Relaxed structures: SnGeO4

A uniaxial stress strained SnGeO4 along [010]. Positive strain is tensile. Indices refer to the conventional cell of the ordered crystal (Cmmm). On the tetragonal axes of the simpler crystal in which Ge and Sn aren't told apart, [010] is of the type <110>. The atoms and the rest of the lattice relaxed, so that the only stress is the imposed one.

SnGeO4 (Cmmm), -1.5% uniaxial strain along [010], relaxed in PBE (VASP):
{"group": "Cmmm", "cell": {"a": 6.512, "b": 6.545, "c": 3.102}, "sites": [["Ge", "2c", 0, 0.5, 0.5], ["O", "4h", 0.2079, 0, 0.5], ["O", "4i", 0, 0.3169, 0], ["Sn", "2a", 0, 0, 0]]}

SnGeO4 (Cmmm), -0.75% uniaxial strain along [010], relaxed in PBE (VASP):
{"group": "Cmmm", "cell": {"a": 6.519, "b": 6.595, "c": 3.094}, "sites": [["Ge", "2c", 0, 0.5, 0.5], ["O", "4h", 0.2077, 0, 0.5], ["O", "4i", 0, 0.317, 0], ["Sn", "2a", 0, 0, 0]]}

SnGeO4 (Cmmm), +0.75% uniaxial strain along [010], relaxed in PBE (VASP):
{"group": "Cmmm", "cell": {"a": 6.535, "b": 6.695, "c": 3.08}, "sites": [["Ge", "2c", 0, 0.5, 0.5], ["O", "4h", 0.2072, 0, 0.5], ["O", "4i", 0, 0.3175, 0], ["Sn", "2a", 0, 0, 0]]}

SnGeO4 (Cmmm), +1.5% uniaxial strain along [010], relaxed in PBE (VASP):
{"group": "Cmmm", "cell": {"a": 6.543, "b": 6.745, "c": 3.073}, "sites": [["Ge", "2c", 0, 0.5, 0.5], ["O", "4h", 0.207, 0, 0.5], ["O", "4i", 0, 0.3178, 0], ["Sn", "2a", 0, 0, 0]]}

SnGeO4 (Cmmm), +1.5% uniaxial strain along [010], other dimensions held, relaxed in PBE (VASP):
{"group": "Cmmm", "cell": {"a": 6.527, "b": 6.745, "c": 3.087}, "sites": [["Ge", "2c", 0, 0.5, 0.5], ["O", "4h", 0.2068, 0, 0.5], ["O", "4i", 0, 0.3178, 0], ["Sn", "2a", 0, 0, 0]]}
